Computed properties of TiPt2O6 (P-31m)

TiPt2O6 was derived from HfPt2O6 (P-31m) by replacing Hf by Ti.

We optimised the atoms and lattice with plane-wave r2SCAN in VASP, keeping the symmetry. We then ran the hybrid HSE06 (VASP) on the result.

Computing times, on virtual CPUs of a shared Intel Xeon server
Method | k-points | One run
r2SCAN (VASP) | 6×6×6 | not given
SCAN (VASP) | 6×6×6 | not given
TASK (GPAW) | 6×6×6 | 4.3 min on 2 CPUs
B3LYP (VASP) | 4×4×4 | not given
HSE06 (VASP) | 4×4×4 | not given
PBEsol+DMFT (w2dynamics) | 10×10×10 | not given
One run is the wall time to compute the 9-atom cell from scratch, at fixed geometry with those k-points, plus any analysis of its bands, orbitals and charges, which differs between methods. DMFT's k-points and times are for primitive cells, which can have fewer atoms, and one run covers its bands and all the iterations of its loop.

Spin-orbit coupling is left out of the properties listed below, though the crystal holds Pt. For the thermal conductivity, force constants were fitted to randomly displaced supercells, with k-meshes of their own, for the phonons' Boltzmann equation with three-phonon, four-phonon and isotope scattering. The crystal is perfect, ordered and at its 0 K volume, and conduction and scattering by electrons are left out. With r2SCAN or PBEsol, half of about 90 measured crystals came within a fifth and nine in ten within a factor of 2, not counting the softest and most anharmonic, for which no value is given. Where no program gave Born charges under r2SCAN, PBEsol's were used, which in eleven tests changed a value by up to 4%. A learned potential lacks long-range dipole forces, and is typically 10 to 25% from DFT.

Band gap (eV): r2SCAN gives 1.09, HSE06 gives 2.23
Formation energy (eV/atom): r2SCAN gives −1.457
Volume per atom (Å³): r2SCAN gives 10.60
Mean lattice thermal conductivity at 300 K (W/(m K)): r2SCAN gives 30.2

In r2SCAN the gap is indirect; the valence edge is mainly O p and Pt d; the conduction edge is mainly Ti d and Pt d. The machine-learned potential PET-OMat-S disagrees on the mean lattice thermal conductivity at 300 K, giving 22.4 W/(m K). Dynamical mean-field theory (PBEsol+DMFT in w2dynamics; U = 4.6 eV and J = 0.57 eV on Ti d; a static U of 8 eV on O p) describes the paramagnet at 600 K. Such results depend on U and J, and a gap is typically 0.6 eV off. The paramagnet is an insulator, whose states are 2% Ti d just below the gap and 53% just above. It has a gap of about 1.5 eV and no large unscreened d moment.

At 0 K, r2SCAN finds no imaginary vibration at the zone centre.

The crystal is trigonal (P-31m). Its primitive cell in extended XYZ format, in Å:
9
Lattice="5.1333 0 0 -2.5666 4.4455 0 0 0 4.1811" pbc="T T T"
O 1.7 0 1.045
O 3.433 0 3.136
O -0.85 1.472 1.045
O -1.717 2.973 3.136
O 1.717 2.973 1.045
O 0.85 1.472 3.136
Ti 0 0 2.091
Pt 0 2.964 0
Pt 2.567 1.482 0